Relaxed structures: CdCO3

The amount of B in CdCO3 was varied, by putting it in place of one C atom in cells of 30 and 20 atoms. In each cell the atoms and the lattice relaxed.

B substituting for C in CdCO3 (R-3c), 16.7% B, spin-polarized, relaxed in PBEsol (VASP):
30
Lattice="2.4797 -1.4317 -5.4023 -4.9584 2.8627 -5.4016 0.0024 8.5929 0.0003" pbc="T T T"
C -2.48 7.155 -9.453
O -1.834 8.273 -9.453
O -1.294 2.861 -9.448
O -1.835 6.036 -9.449
Cd -2.514 4.292 -8.105
O -1.185 1.433 -6.793
O -0.661 4.58 -6.752
C -0.012 5.703 -6.752
O -0.659 6.822 -6.758
O -3.123 8.905 -6.752
C -2.477 10.023 -6.752
O -3.124 2.553 -6.711
O -3.649 5.752 -6.718
Cd 0.016 2.831 -5.4
Cd -2.459 7.19 -5.371
Cd 2.449 7.162 -5.39
B 0.005 0.008 -4.052
O 0.691 1.197 -4.052
O -1.833 3.173 -4.057
C -2.481 4.292 -4.051
O 1.187 4.291 -4.056
O -1.834 5.412 -4.051
O 0.693 7.413 -4.052
O -1.365 8.601 -4.051
Cd 0.018 5.76 -2.731
Cd -2.459 9.996 -2.713
O -0.631 1.771 -1.35
C 0.016 2.89 -1.35
O -0.632 4.01 -1.385
O -1.2 7.134 -1.344

B substituting for C in CdCO3 (R-3c), 25% B, spin-polarized, relaxed in PBEsol (VASP):
{"group": "R32", "cell": {"a": 4.96, "c": 32.399}, "sites": [["B", "3b", 0, 0, 0.5], ["C", "3a", 0, 0, 0], ["C", "6c", 0, 0, 0.2507], ["Cd", "6c", 0, 0, 0.1267], ["Cd", "6c", 0, 0, 0.3754], ["O", "9d", 0, 0.2609, 0], ["O", "9e", 0, 0.2759, 0.5], ["O", "18f", 0.0055, 0.742, 0.7492]]}
